Relaxed structures: Ag

Films of Ag with (111) faces were cut to different thicknesses. Each has the bulk's composition, and bare surfaces. The in-plane lattice was held at the bulk's, and all atoms relaxed.

The (111) surface of Ag (Fm-3m), 14.4 Å film, relaxed in PBE:
6
Lattice="2.9321 0 0 -1.4661 2.5393 0 0 0 24.9703" pbc="T T F"
Ag 0 1.693 6.543
Ag 1.466 0.846 8.921
Ag 0 0 11.297
Ag 0 1.693 13.673
Ag 1.466 0.846 16.049
Ag 0 0 18.428
